Crystal record: Rb4OSe (P4/mmm)

Rb4OSe was built from Rb4SSe (P4/mmm) by replacing S by O.

How was it computed?
Structure relaxed by r2SCAN in our DFT code. Also run on that structure: the hybrid HSE06 (our DFT code). Relaxed separately: PBEsol (VASP) and the machine-learned potential SevenNet-0.

Computing times, on virtual CPUs of a shared AMD EPYC server
Method | k-points | One run
r2SCAN (our DFT code) | 5×5×4 | 34 s on 1 CPU
PBEsol (VASP) | 5×5×4 | not given
r2SCAN+D4 (our DFT code) | 5×5×4 | 23 s on 1 CPU
HSE06 (our DFT code) | 3×3×2 | 30 s on 1 CPU
SevenNet-0 | n/a | under 1 s on 1 CPU
One run is the wall time to compute the 6-atom cell from scratch, at fixed geometry with those k-points, plus any analysis of its bands, orbitals and charges, which differs between methods.

A machine-learned potential finds that this structure, once disturbed, distorts and gains at least 39 meV per atom.

Where are the atoms?
The crystal is tetragonal (P4/mmm). Its primitive cell in POSCAR format:
Rb4OSe
1.0
-5.1583 0 0
0 -5.1583 0
0 0 7.6617
O Se Rb
1 1 4
Direct
0.5 0.5 0.5
0 0 0
0 0.5 0.2807
0 0.5 0.7193
0.5 0 0.2807
0.5 0 0.7193

What does the calculation predict?
Property | Method and value
Band gap (eV) | r2SCAN gives 1.35, HSE06 gives 2.13, PBEsol gives 1.03
Formation energy (eV/atom) | r2SCAN gives −1.093, PBEsol gives −0.958, SevenNet-0 gives −0.942
Volume per atom (Å³) | r2SCAN gives 33.98, PBEsol gives 33.12, SevenNet-0 gives 36.07
Mean static permittivity | r2SCAN gives 11.9
Harmonic-mean electron mass (m_e) | r2SCAN gives 0.357, PBEsol gives 0.322
Long-wavelength refractive index | r2SCAN gives 1.80
Highest TO phonon at Γ (cm⁻¹) | r2SCAN gives 197, PBEsol gives 190, SevenNet-0 gives 150

In r2SCAN the gap is indirect; the valence edge is mainly O p; the conduction edge is mainly Rb s.

What is known of its stability?
At 0 K, r2SCAN finds no imaginary vibration at the zone centre, though PBEsol finds it unstable against strain.